Relaxed structures: Co5Pd3

In Co5Pd3, every Pd atom was replaced by Mn, Fe, Cu or Ag. Each began in the structure of Co5Pd3, and the atoms and the lattice relaxed within its symmetry.

Co5Cu3 (Pmm2), spin-polarized, relaxed in PBEsol (VASP):
{"group": "Pmm2", "cell": {"a": 2.444, "b": 8.085, "c": 4.354}, "sites": [["Co", "1b", 0, 0.5, 0.3196], ["Co", "1c", 0.5, 0, 0.1964], ["Co", "1d", 0.5, 0.5, 0.8193], ["Co", "2h", 0.5, 0.2577, 0.4916], ["Cu", "1a", 0, 0, 0.6876], ["Cu", "2g", 0, 0.2501, 0.9969]]}

Co5Ag3 (Pmm2), held on the lattice of Co5Pd3, spin-polarized, relaxed in PBEsol (VASP):
{"group": "Pmm2", "cell": {"a": 2.598, "b": 8.357, "c": 4.472}, "sites": [["Ag", "1a", 0, 0, 0.6597], ["Ag", "2g", 0, 0.2553, 0.0062], ["Co", "1b", 0, 0.5, 0.3428], ["Co", "1c", 0.5, 0, 0.1779], ["Co", "1d", 0.5, 0.5, 0.8123], ["Co", "2h", 0.5, 0.2703, 0.4975]]}
